Computed properties of Sr2MgAl (R3m)

This crystal was built from Sr2MgZn (R3m) by replacing Zn by Al.

How was it computed?
We optimised the atoms and lattice with plane-wave r2SCAN in our DFT code, keeping the symmetry. For comparison we relaxed it with the hybrid HSE06 (our DFT code).

Computing times, on virtual CPUs of a shared AMD EPYC server
Method | k-points | One run
r2SCAN (our DFT code) | 9×9×9 | 52 s on 1 CPU
r2SCAN+SOC (our DFT code) | 9×9×9 | 2.2 min on 1 CPU
HSE06 (our DFT code) | 7×7×7 | 41 s on 4 CPUs
One run is the wall time to compute the 4-atom cell from scratch, at fixed geometry with those k-points, plus any analysis of its bands, orbitals and charges, which differs between methods.

A machine-learned potential finds that this structure, once disturbed, distorts and gains at least 73 meV per atom. The plasma energy is the unscreened one, from the bands' slopes on the Fermi surface, which was sampled on a fine grid of its own, and not on the k-mesh. It is not the plasmon's energy, which is shifted by transitions between bands. Among metals that have been measured, Drude fits to optical data mostly come within 10% of such values for simple and noble metals. They are up to about 40% lower for transition metals and their compounds, and lower still for strongly correlated ones. The mean over directions is a root mean square. The product ρλ of resistivity and mean free path follows from the Fermi surface alone, which was sampled on a fine grid of its own, and not on the k-mesh. It assumes one mean free path λ for all electrons, and gives neither ρ nor λ by itself. The smaller it is, the less resistivity a thin film's or wire's surfaces add. As a guide to real films it is rough: among metals that have been measured, fits to resistivity against thickness match it for some, and are larger for most, at times tenfold. The mean over directions is a harmonic one. HSE06 tends to make a metal's bands too wide and its moments too large, so a GGA is often nearer to measurement.

Where are the atoms?
The crystal is trigonal (R3m). Its primitive cell in POSCAR format:
Sr2MgAl
1.0
-2.4578 4.257 0
2.4578 4.257 0
-2.4578 -1.419 -7.6096
Mg Al Sr
1 1 2
Direct
0.5761 0.8477 0.2716
0.2404 0.5192 0.2788
0.9988 0.0024 0.0037
0.8185 0.363 0.5446

What does the calculation predict?
Formation energy (eV/atom): r2SCAN gives −0.060, HSE06 gives −0.056
Volume per atom (Å³): r2SCAN gives 39.81, HSE06 gives 39.71
Drude plasma energy (mean over directions), in eV: r2SCAN gives 3.20
Resistivity times mean free path, ρλ (mean over directions), in 10⁻¹⁶ Ω m²: r2SCAN gives 20.6

It has no band gap in r2SCAN. It has none in HSE06 either. LDA in the program VASP has no result, as it relaxes the crystal to another structure. Local-orbital PBEsol in the program CP2K has no result, as it failed a test of convergence.

What is known of its stability?
At 0 K, PBEsol in our DFT code finds no imaginary vibration at the zone centre.